Computed properties of YCrGa5 (P4/mmm)

The starting structure is a calculated one from the Alexandria database (agm002207206).

Method
Structure relaxed by PBEsol in the program VASP. Relaxed separately: r2SCAN (GPAW) and rMS-RPBEl (VASP).

Computing times, on virtual CPUs of a shared AMD EPYC server
Method | k-points | One run
PBEsol (VASP) | 9×9×6 | not given
r2SCAN (GPAW) | 9×9×6 | 3 min on 8 CPUs
rMS-RPBEl (VASP) | 9×9×6 | not given
One run is the wall time to compute the 7-atom cell from scratch, at fixed geometry with those k-points, plus any analysis of its bands, orbitals and charges, which differs between methods.

rMS-RPBEl is a regularised meta-GGA “made simple”, meant for molecules on metals. The density of states is a broadened average over interpolated bands, and can be 20% or more from the value at the Fermi level itself. The spins were started parallel.

Structure
The crystal is tetragonal (P4/mmm). Its primitive cell in POSCAR format:
YCrGa5
1.0
4.2237 0 0
0 4.2237 0
0 0 6.9222
Cr Ga Y
1 5 1
Direct
0 0 0.5
0.5 0.5 0
0 0.5 0.3037
0 0.5 0.6963
0.5 0 0.3037
0.5 0 0.6963
0 0 0

Properties
Formation energy (eV/atom): PBEsol gives −0.324, r2SCAN gives −0.360, rMS-RPBEl gives −0.342
Spin moment per atom (μB): PBEsol gives 0.33, r2SCAN gives 0.41, rMS-RPBEl gives 0.41
Volume per atom (Å³): PBEsol gives 17.64, r2SCAN gives 18.27, rMS-RPBEl gives 18.58
Density of states within 0.4 eV of E_F (states/eV per atom): PBEsol gives 0.43, r2SCAN gives 0.33, rMS-RPBEl gives 0.37

It has no band gap in PBEsol, and the states at the Fermi level are mainly Cr d and Ga p.